SnSi3CGe3 (Cm)

The starting structure is that of SiGe (F-43m), with 1/4 of the Si replaced by Sn and 1/4 of the Ge replaced by C in one ordered arrangement.

Method
Structure relaxed by PBEsol in the program GPAW. Relaxed separately: the machine-learned potential PET-OMAD-S.

Computing times, on virtual CPUs of a shared server
Method | k-points | One run
PBEsol (GPAW) | 10×10×6 | 4.2 min on 8 CPUs
PET-OMAD-S | n/a | under 1 s on 1 CPU
One run is the wall time to compute the 8-atom cell from scratch, at fixed geometry with those k-points, plus any analysis of its bands, orbitals and charges, which differs between methods.

The density of states is a broadened average over interpolated bands, and can be 20% or more from the value at the Fermi level itself. The formation energy's elemental references include diamond-cubic C.

Structure
Monoclinic, Cm (No. 8), with a = 12.552 Å, b = 3.779 Å, c = 6.650 Å, β = 99.6°
C 2a (0.4353, 0, 0.808)
Si 2a (0.9812, 0, 0.944), 2a (0.2817, 0, 0.755), 2a (0.4946, 0, 0.553)
Ge 2a (0.6884, 0, 0.604), 2a (0.9528, 0, 0.320), 2a (0.1739, 0, 0.012)
Sn 2a (0.7421, 0, 0.254)

Stability
At 0 K, PET-OMAD-S finds no imaginary vibration in a supercell of 64 atoms. In PBEsol it is unstable against its elements.

Properties
Formation energy (eV/atom): PBEsol gives 0.282, PET-OMAD-S gives 0.256
Volume per atom (Å³): PBEsol gives 19.44, PET-OMAD-S gives 19.31
Bulk modulus (GPa): PET-OMAD-S gives 82
Density of states at E_F (states/eV per atom): PBEsol gives 0.18

It has no band gap in PBEsol.